Computed properties of MgGeCO (P3m1)

MgGeCO was modelled from MnGeCO (P3m1; itself made from GaN by substitution) by replacing Mn by Mg.

The geometry is from PBEsol (VASP, 520 eV cutoff) under symmetry constraints. Values from the machine-learned potential SevenNet-0 follow a separate relaxation.

Computing times, on virtual CPUs of a shared server
Method | k-points | One run
PBEsol (VASP) | 16×16×7 | 96 s on 1 CPU
SevenNet-0 | n/a | under 1 s on 1 CPU
One run is the wall time to compute the 4-atom cell from scratch, at fixed geometry with those k-points, plus any analysis of its bands, orbitals and charges, which differs between methods.

The cell's proportions changed by 35% as it relaxed. A machine-learned potential finds that this structure, once disturbed, distorts and gains at least 397 meV per atom. The density of states is a broadened average over interpolated bands, and can be 20% or more from the value at the Fermi level itself. The formation energy's elemental references include diamond-cubic C. The Fermi velocity is from interpolated bands, which at times puts it 10 to 20% too low.

The crystal is trigonal, P3m1 (No. 156), with a = 3.448 Å, c = 5.396 Å. Its sites are C 1b (1/3, 2/3, 0.858); O 1a (0, 0, 0.376); Mg 1a (0, 0, 0.993); Ge 1b (1/3, 2/3, 0.523).

At 0 K, SevenNet-0 finds it unstable, with imaginary vibration at the zone centre (down to 134i cm⁻¹).

Property | PBEsol | SevenNet-0
Formation energy (eV/atom) | −0.001 | n/a
Volume per atom (Å³) | 13.89 | 13.71
Density of states at E_F (states/eV per atom) | 0.54 | n/a
Mean Fermi velocity (10⁵ m/s) | 2.3 | n/a

It has no band gap in PBEsol.